Relaxed structures: Cd4SeTe3

Biaxial strain was applied to Cd4SeTe3 in the (0001) plane. Positive strain is tensile. The atoms and the rest of the lattice relaxed, so that the only stress is the imposed one.

Cd4SeTe3 (P3m1), -2% biaxial strain in the (0001) plane, relaxed in PBE (VASP):
{"group": "P3m1", "cell": {"a": 4.514, "c": 15.305}, "sites": [["Cd", "1b", "1/3", "2/3", 0.0123], ["Cd", "1b", "1/3", "2/3", 0.4987], ["Cd", "1c", "2/3", "1/3", 0.2409], ["Cd", "1c", "2/3", "1/3", 0.7555], ["Se", "1b", "1/3", "2/3", 0.1876], ["Te", "1b", "1/3", "2/3", 0.685], ["Te", "1c", "2/3", "1/3", 0.4281], ["Te", "1c", "2/3", "1/3", 0.9418]]}

Cd4SeTe3 (P3m1), -1% biaxial strain in the (0001) plane, relaxed in PBE (VASP):
{"group": "P3m1", "cell": {"a": 4.561, "c": 15.188}, "sites": [["Cd", "1b", "1/3", "2/3", 0.0115], ["Cd", "1b", "1/3", "2/3", 0.4977], ["Cd", "1c", "2/3", "1/3", 0.24], ["Cd", "1c", "2/3", "1/3", 0.7547], ["Se", "1b", "1/3", "2/3", 0.1884], ["Te", "1b", "1/3", "2/3", 0.6859], ["Te", "1c", "2/3", "1/3", 0.429], ["Te", "1c", "2/3", "1/3", 0.9428]]}

Cd4SeTe3 (P3m1), +1% biaxial strain in the (0001) plane, relaxed in PBE (VASP):
{"group": "P3m1", "cell": {"a": 4.653, "c": 14.957}, "sites": [["Cd", "1b", "1/3", "2/3", 0.01], ["Cd", "1b", "1/3", "2/3", 0.4957], ["Cd", "1c", "2/3", "1/3", 0.2384], ["Cd", "1c", "2/3", "1/3", 0.7529], ["Se", "1b", "1/3", "2/3", 0.19], ["Te", "1b", "1/3", "2/3", 0.6876], ["Te", "1c", "2/3", "1/3", 0.4307], ["Te", "1c", "2/3", "1/3", 0.9446]]}

Cd4SeTe3 (P3m1), +2% biaxial strain in the (0001) plane, relaxed in PBE (VASP):
{"group": "P3m1", "cell": {"a": 4.699, "c": 14.846}, "sites": [["Cd", "1b", "1/3", "2/3", 0.0093], ["Cd", "1b", "1/3", "2/3", 0.4948], ["Cd", "1c", "2/3", "1/3", 0.2377], ["Cd", "1c", "2/3", "1/3", 0.7521], ["Se", "1b", "1/3", "2/3", 0.1908], ["Te", "1b", "1/3", "2/3", 0.6884], ["Te", "1c", "2/3", "1/3", 0.4315], ["Te", "1c", "2/3", "1/3", 0.9455]]}

Cd4SeTe3 (P3m1), +2% biaxial strain in the (0001) plane, other dimensions held, relaxed in PBE (VASP):
{"group": "P3m1", "cell": {"a": 4.699, "c": 15.071}, "sites": [["Cd", "1b", "1/3", "2/3", 0.0098], ["Cd", "1b", "1/3", "2/3", 0.4957], ["Cd", "1c", "2/3", "1/3", 0.2387], ["Cd", "1c", "2/3", "1/3", 0.7528], ["Se", "1b", "1/3", "2/3", 0.1897], ["Te", "1b", "1/3", "2/3", 0.6877], ["Te", "1c", "2/3", "1/3", 0.431], ["Te", "1c", "2/3", "1/3", 0.9447]]}
